Relaxed structures: Ga7AsSb6

In Ga7AsSb6, one Ga atom in 14 (site 3 of 4) was replaced by Ge or Cd. All runs used one cell of 28 atoms, in which the atoms and the lattice relaxed.

Ge substituting for Ga (site 3 of 4) in Ga7AsSb6 (Imm2), 1 in 14, relaxed in r2SCAN (our DFT code):
28
Lattice="-4.3119 0.0022 6.0725 4.3196 0.0022 6.0779 2.1598 15.0722 3.0444" pbc="T T T"
Sb 0.002 2.037 1.525
Ga 2.173 1.983 3.075
Ga 2.173 6.431 3.08
Ga 2.157 10.808 3.062
Sb 2.161 13.009 4.549
Sb 2.111 4.217 4.553
Sb 2.153 8.623 4.569
Ge 4.315 4.275 6.102
Ga 0.004 8.674 6.105
Ga 4.317 8.675 6.086
Ga 0.007 13.073 6.102
Ga 4.315 13.073 6.104
Ga 0.004 4.277 6.157
Sb 0.007 2.056 7.586
Sb 0.006 6.479 7.613
Sb 4.323 6.493 7.63
Sb 0.006 10.858 7.606
Sb 4.322 10.855 7.601
As 0.015 15.066 7.586
As 4.311 15.066 7.587
Ga 2.165 15.056 8.942
Ga 2.166 10.805 9.138
Ga 2.15 1.985 9.15
Ga 2.15 6.432 9.153
Sb 2.213 4.22 10.631
Sb 2.173 8.624 10.648
Sb 2.167 13 10.631
Ga 2.164 15.062 14.995

Ge substituting for Ga (site 3 of 4) in Ga7AsSb6 (Imm2), 1 in 14, relaxed in PBEsol (our DFT code):
28
Lattice="-4.3022 0.0015 6.0552 4.3019 0.0015 6.055 2.151 15.0174 3.0311" pbc="T T T"
Sb -0.001 2.03 1.524
Ga 2.148 10.772 3.048
Ga 2.169 1.973 3.062
Ga 2.168 6.406 3.067
Sb 2.103 4.199 4.536
Sb 2.141 8.594 4.55
Sb 2.149 12.966 4.533
Ga 0.002 4.262 6.141
Ge 4.298 4.257 6.081
Ga 0.001 8.648 6.082
Ga 4.3 8.64 6.059
Ga 0.003 13.027 6.079
Ga 4.299 13.022 6.077
Sb 0.001 2.044 7.559
Sb 0.001 6.462 7.584
Sb 4.302 6.466 7.604
Sb 0.001 10.823 7.58
Sb 4.301 10.812 7.571
As 0.01 15.01 7.565
As 4.291 15.008 7.561
Ga 2.153 14.997 8.906
Ga 2.134 1.975 9.119
Ga 2.136 6.405 9.121
Ga 2.154 10.764 9.103
Sb 2.197 4.201 10.595
Sb 2.16 8.591 10.609
Sb 2.152 12.951 10.594
Ga 2.148 15.008 14.939

Ge substituting for Ga (site 3 of 4) in Ga7AsSb6 (Imm2), 1 in 14, relaxed in N12 (VASP):
28
Lattice="-4.3014 0.0014 6.0621 4.3056 0.0015 6.0651 2.153 15.0257 3.0361" pbc="T T T"
Sb -0.001 2.036 1.527
Ga 2.169 1.976 3.072
Ga 2.174 6.411 3.071
Ga 2.159 10.777 3.052
Sb 2.1 4.205 4.548
Sb 2.156 12.971 4.54
Sb 2.152 8.599 4.557
Ga -0.01 4.263 6.149
Ge 4.293 4.257 6.091
Ga 0.011 8.649 6.088
Ga 0.008 13.034 6.087
Ga 4.306 13.03 6.088
Sb 0 2.046 7.571
Sb 0.009 6.462 7.595
Sb 4.314 6.464 7.613
Sb 0.011 10.825 7.589
Sb 4.314 10.817 7.584
As 0.003 15.019 7.571
As 4.288 15.017 7.57
Ga 2.145 15.008 8.921
Ga 2.134 1.977 9.132
Ga 2.147 6.412 9.131
Ga 2.165 10.77 9.116
Sb 2.189 4.206 10.612
Sb 2.171 8.597 10.625
Sb 2.16 12.959 10.608
Ga 0.008 8.644 12.132
Ga 2.142 15.018 14.967

Ge substituting for Ga (site 3 of 4) in Ga7AsSb6 (Imm2), 1 in 14, relaxed in HSE06 (our DFT code):
28
Lattice="-4.3275 0.0022 6.0822 4.3242 0.002 6.0798 2.1616 15.0696 3.0451" pbc="T T T"
Sb 0 2.048 1.514
Ga 2.172 1.988 3.076
Ga 2.172 6.425 3.081
Ga 2.159 10.806 3.064
Sb 2.104 4.217 4.564
Sb 2.152 8.618 4.572
Sb 2.16 13.006 4.551
Ge 4.323 4.277 6.09
Ga -0.001 8.671 6.113
Ga 4.322 8.669 6.088
Ga 0.001 13.07 6.105
Ga 4.32 13.067 6.104
Ga -0.001 4.278 6.172
Sb -0.002 2.056 7.598
Sb -0.002 6.48 7.627
Sb 4.323 6.483 7.63
Sb -0.002 10.859 7.614
Sb 4.322 10.852 7.606
As 0.007 15.064 7.592
As 4.314 15.064 7.59
Ga 2.161 15.056 8.946
Ga 2.163 10.802 9.146
Ga 2.152 1.989 9.155
Ga 2.151 6.426 9.161
Sb 2.216 4.218 10.646
Sb 2.16 12.998 10.638
Sb 2.169 8.618 10.656
Ga 2.158 15.06 15.001

Cd substituting for Ga (site 3 of 4) in Ga7AsSb6 (Imm2), 1 in 14, relaxed in r2SCAN (our DFT code):
28
Lattice="-4.2848 -0.0018 6.068 4.3086 0.0013 6.0848 2.1598 15.1204 3.0417" pbc="T T T"
Sb 0.008 1.982 1.516
Ga 2.129 1.987 3.063
Ga 2.134 6.443 3.055
Ga 2.159 10.797 3.1
Sb 2.114 4.228 4.476
As 2.17 0.009 4.568
Sb 2.18 8.621 4.584
Sb 2.169 12.993 4.565
Ga 0.009 0.014 5.918
Ga 0.014 4.283 6.049
Cd 4.303 4.312 6.135
Ga 0.012 8.661 6.108
Ga 4.308 8.768 6.145
Ga 0.015 13.104 6.127
Ga 4.311 13.15 6.138
Sb 0.016 2.096 7.579
Sb 0.018 6.461 7.592
Sb 4.322 6.619 7.622
Sb 0.019 10.867 7.598
Sb 4.322 10.945 7.624
As 0.011 15.102 7.595
Ga 2.182 1.975 9.141
Ga 2.181 6.45 9.131
Ga 2.164 10.835 9.174
Sb 2.228 4.227 10.554
Sb 2.173 13.05 10.634
Sb 2.161 8.642 10.653
Ga 2.179 15.064 15.056

Cd substituting for Ga (site 3 of 4) in Ga7AsSb6 (Imm2), 1 in 14, relaxed in PBEsol (our DFT code):
28
Lattice="-4.2679 -0.0013 6.041 4.2943 0.0018 6.0598 2.1525 15.06 3.0305" pbc="T T T"
Sb 0.009 1.981 1.505
Ga 2.122 1.98 3.05
Ga 2.127 6.412 3.044
Ga 2.152 10.75 3.087
Sb 2.117 4.208 4.465
Sb 2.162 12.94 4.547
As 2.163 0.013 4.553
Sb 2.174 8.58 4.564
Ga 0.009 0.016 5.89
Ga 0.016 4.267 6.022
Cd 4.289 4.299 6.114
Ga 0.013 8.628 6.082
Ga 4.293 8.74 6.119
Ga 0.016 13.053 6.1
Ga 4.296 13.103 6.111
Sb 0.017 2.09 7.548
Sb 0.02 6.435 7.56
Sb 4.308 6.591 7.588
Sb 0.02 10.826 7.564
Sb 4.308 10.908 7.594
As 0.013 15.044 7.567
Ga 2.176 1.968 9.101
Ga 2.175 6.418 9.093
Ga 2.157 10.79 9.136
Sb 2.213 4.207 10.517
Sb 2.156 8.602 10.608
Sb 2.168 12.999 10.589
Ga 2.175 15.004 14.991

Cd substituting for Ga (site 3 of 4) in Ga7AsSb6 (Imm2), 1 in 14, relaxed in N12 (VASP):
28
Lattice="-4.2742 -0.0024 6.0543 4.2971 0.0008 6.0705 2.1541 15.0771 3.0332" pbc="T T T"
Sb 0.003 1.979 1.514
Ga 2.133 6.426 3.048
Ga 2.118 1.979 3.057
Ga 2.159 10.77 3.087
Sb 2.098 4.216 4.468
As 2.16 0.008 4.559
Sb 2.18 8.598 4.57
Sb 2.167 12.958 4.551
Ga 0.003 0.011 5.904
Ga 0.003 4.269 6.04
Cd 4.28 4.298 6.12
Ga 0.019 8.636 6.091
Ga 4.302 8.738 6.128
Ga 0.021 13.067 6.11
Ga 4.304 13.113 6.12
Sb 0.009 2.087 7.565
Sb 0.019 6.444 7.575
Sb 4.311 6.595 7.607
Sb 0.024 10.837 7.577
Sb 4.316 10.912 7.601
As 0.008 15.058 7.577
Ga 2.171 1.967 9.12
Ga 2.176 6.432 9.111
Ga 2.165 10.804 9.147
Sb 2.211 4.214 10.533
Sb 2.161 8.618 10.628
Sb 2.172 13.011 10.608
Ga 2.171 15.021 15.018

Cd substituting for Ga (site 3 of 4) in Ga7AsSb6 (Imm2), 1 in 14, relaxed in HSE06 (our DFT code):
28
Lattice="-4.2908 0.0017 6.0999 4.2881 0.0012 6.0981 2.1432 15.1576 3.0526" pbc="T T T"
Sb 0 1.985 1.512
Ga 2.119 1.984 3.075
Ga 2.121 6.475 3.069
Ga 2.146 10.827 3.101
Sb 2.078 4.242 4.473
As 2.153 0.002 4.58
Sb 2.157 8.651 4.601
Sb 2.146 13.021 4.579
Ga -0.002 0.003 5.944
Ga -0.002 4.299 6.114
Ga -0.002 8.695 6.13
Ga 0 13.13 6.149
Cd 4.29 4.324 6.154
Ga 4.289 8.794 6.155
Ga 4.286 13.174 6.15
Sb -0.003 2.091 7.61
Sb -0.003 6.494 7.627
Sb 4.287 6.637 7.634
Sb -0.005 10.897 7.633
Sb 4.289 10.97 7.647
As -0.012 15.132 7.628
Ga 2.169 1.971 9.173
Ga 2.165 6.486 9.17
Ga 2.14 10.866 9.198
Sb 2.207 4.24 10.568
Sb 2.128 8.676 10.695
Sb 2.138 13.078 10.675
Ga 2.143 15.097 15.113
